Relaxed structures: AlTaN2O

In AlTaN2O, one Ta atom in 6 was replaced by Ti or W. All runs used one cell of 30 atoms, in which the atoms and the lattice relaxed.

AlTaN2O (Cc), relaxed in PBE:
{"group": "Cc", "cell": {"a": 9.955, "b": 6.105, "c": 5.454, "beta": 91.0}, "sites": [["Al", "4a", 0.1784, 0.1406, 0.2707], ["N", "4a", 0.2249, 0.1151, 0.6033], ["N", "4a", 0.2721, 0.3753, 0.116], ["O", "4a", 0.0041, 0.1939, 0.2327], ["Ta", "4a", 0.3205, 0.344, 0.7699]]}

Ti substituting for Ta in AlTaN2O (Cc), 1 in 6, spin-polarized, relaxed in PBE:
30
Lattice="-4.9129 3.0492 -5.3926 5.0206 3.0357 -5.5009 0.066 -6.1025 -5.4565" pbc="T T T"
O 0.208 1.17 -15.081
O 0.119 -1.175 -12.373
Al 1.86 -0.872 -12.164
Ti -1.618 -0.923 -12.107
N 2.334 -0.734 -10.356
N -2.128 -0.76 -10.253
O 0.155 1.195 -9.633
Al -3.073 -2.177 -9.41
Ta 3.295 -2.128 -9.449
Al 1.875 0.83 -9.448
Ta -1.674 0.93 -9.425
N -2.658 -2.352 -7.584
N 2.79 -2.317 -7.572
N 2.317 0.678 -7.634
N -2.641 3.741 -7.587
N 2.726 3.795 -7.569
N -2.175 0.768 -7.518
O 0.114 -1.196 -6.917
Ta -1.709 -0.957 -6.687
Al 1.854 -0.902 -6.73
Ta 3.241 2.089 -6.743
Al -3.125 2.163 -6.647
N 2.278 -0.716 -4.917
N 2.757 2.268 -4.857
N -2.192 -0.769 -4.791
N -2.691 2.337 -4.847
O 0.09 1.203 -4.101
Al 1.82 0.85 -4.028
Ta -1.75 0.946 -3.944
O 0.057 -1.14 -1.486

W substituting for Ta in AlTaN2O (Cc), 1 in 6, spin-polarized, relaxed in PBE:
30
Lattice="-4.9707 3.0393 -5.3859 4.9995 3.0048 -5.4317 0.0451 -6.1439 -5.4643" pbc="T T T"
O 0.122 1.071 -14.954
O 0.114 -1.317 -12.208
W -1.694 -1.052 -12.168
Al 1.868 -0.95 -12.077
N -2.242 -0.796 -10.304
N 2.329 -0.809 -10.272
O 0.095 1.088 -9.623
Al -3.137 -2.242 -9.407
Al 1.822 0.765 -9.387
Ta -1.75 0.901 -9.429
Ta 3.266 -2.215 -9.347
N -2.694 -2.394 -7.587
N 2.27 0.66 -7.578
N -2.709 3.759 -7.552
N -2.248 0.737 -7.532
N 2.712 3.771 -7.514
N 2.723 -2.334 -7.437
O 0.054 -1.196 -6.883
Ta -1.775 -0.978 -6.687
Al 1.783 -0.888 -6.656
Ta 3.217 2.061 -6.689
Al -3.182 2.156 -6.656
N 2.258 -0.713 -4.86
N -2.725 2.335 -4.859
N -2.259 -0.783 -4.798
N 2.711 2.262 -4.815
O 0.049 1.168 -4.151
Ta -1.785 0.933 -3.966
Al 1.779 0.853 -3.983
O 0.058 -1.156 -1.478
